Relaxed structures: KLiMnO2

In KLiMnO2, the spins of the Mn atoms were started parallel, alternating in sign from one plane of Mn to the next, or absent. The atoms, the lattice and the sizes of the moments relaxed in each state.

KLiMnO2 (C2/m), spins ferromagnetic, unstable to distortion according to a learned potential, relaxed in r2SCAN (VASP):
{"group": "C2/m", "cell": {"a": 10.949, "b": 3.415, "c": 8.355, "beta": 120.36}, "sites": [["K", "4i", 0.1594, 0, 0.1332], ["Li", "4i", 0.1614, 0.5, 0.444], ["Mn", "4i", 0.0482, 0, 0.6897], ["O", "4i", 0.0294, 0.5, 0.8054], ["O", "4i", 0.1592, 0, 0.5545]]}

KLiMnO2 (C2/m), spins ferromagnetic, unstable to distortion according to a learned potential, relaxed in HISS (our DFT code):
{"group": "C2/m", "cell": {"a": 10.969, "b": 3.416, "c": 8.366, "beta": 120.59}, "sites": [["K", "4i", 0.159, 0, 0.1346], ["Li", "4i", 0.1629, 0.5, 0.4469], ["Mn", "4i", 0.0473, 0, 0.6897], ["O", "4i", 0.0338, 0.5, 0.8083], ["O", "4i", 0.1597, 0, 0.5557]]}

KLiMnO2 (C2/m), spins ferromagnetic, unstable to distortion according to a learned potential, relaxed in HSE06 (our DFT code):
{"group": "C2/m", "cell": {"a": 10.988, "b": 3.426, "c": 8.398, "beta": 120.25}, "sites": [["K", "4i", 0.1599, 0, 0.1343], ["Li", "4i", 0.1625, 0.5, 0.4477], ["Mn", "4i", 0.0466, 0, 0.6885], ["O", "4i", 0.0321, 0.5, 0.806], ["O", "4i", 0.1596, 0, 0.5554]]}

KLiMnO2 (C2/m), spins alternating (010) planes, relaxed in PBEsol (our DFT code):
{"group": "C2/m", "cell": {"a": 10.856, "b": 3.405, "c": 8.282, "beta": 119.85}, "sites": [["K", "4i", 0.1607, 0, 0.1332], ["Li", "4i", 0.16, 0.5, 0.4464], ["Mn", "4i", 0.0479, 0, 0.6904], ["O", "4i", 0.0278, 0.5, 0.8028], ["O", "4i", 0.1581, 0, 0.5549]]}

KLiMnO2 (C2/m), spins alternating (010) planes, relaxed in r2SCAN (VASP):
{"group": "C2/m", "cell": {"a": 10.942, "b": 3.419, "c": 8.348, "beta": 120.35}, "sites": [["K", "4i", 0.1594, 0, 0.1335], ["Li", "4i", 0.1612, 0.5, 0.4458], ["Mn", "4i", 0.0483, 0, 0.6901], ["O", "4i", 0.0297, 0.5, 0.8053], ["O", "4i", 0.1593, 0, 0.5547]]}

KLiMnO2 (C2/m), spins alternating (010) planes, relaxed in HISS (our DFT code):
{"group": "C2/m", "cell": {"a": 10.968, "b": 3.415, "c": 8.365, "beta": 120.58}, "sites": [["K", "4i", 0.159, 0, 0.1345], ["Li", "4i", 0.1629, 0.5, 0.447], ["Mn", "4i", 0.0473, 0, 0.6897], ["O", "4i", 0.0339, 0.5, 0.8083], ["O", "4i", 0.1597, 0, 0.5557]]}

KLiMnO2 (C2/m), spins alternating (010) planes, relaxed in HSE06 (our DFT code):
{"group": "C2/m", "cell": {"a": 10.985, "b": 3.426, "c": 8.395, "beta": 120.23}, "sites": [["K", "4i", 0.1599, 0, 0.1342], ["Li", "4i", 0.1624, 0.5, 0.4477], ["Mn", "4i", 0.0466, 0, 0.6885], ["O", "4i", 0.0324, 0.5, 0.8061], ["O", "4i", 0.1596, 0, 0.5553]]}

KLiMnO2 (C2/m), no spin, relaxed in PBEsol (our DFT code):
{"group": "C2/m", "cell": {"a": 10.85, "b": 3.299, "c": 7.939, "beta": 117.69}, "sites": [["K", "4i", 0.1723, 0, 0.1266], ["Li", "4i", 0.1584, 0.5, 0.4574], ["Mn", "4i", 0.0439, 0, 0.6673], ["O", "4i", 0.035, 0.5, 0.7599], ["O", "4i", 0.1748, 0, 0.5818]]}
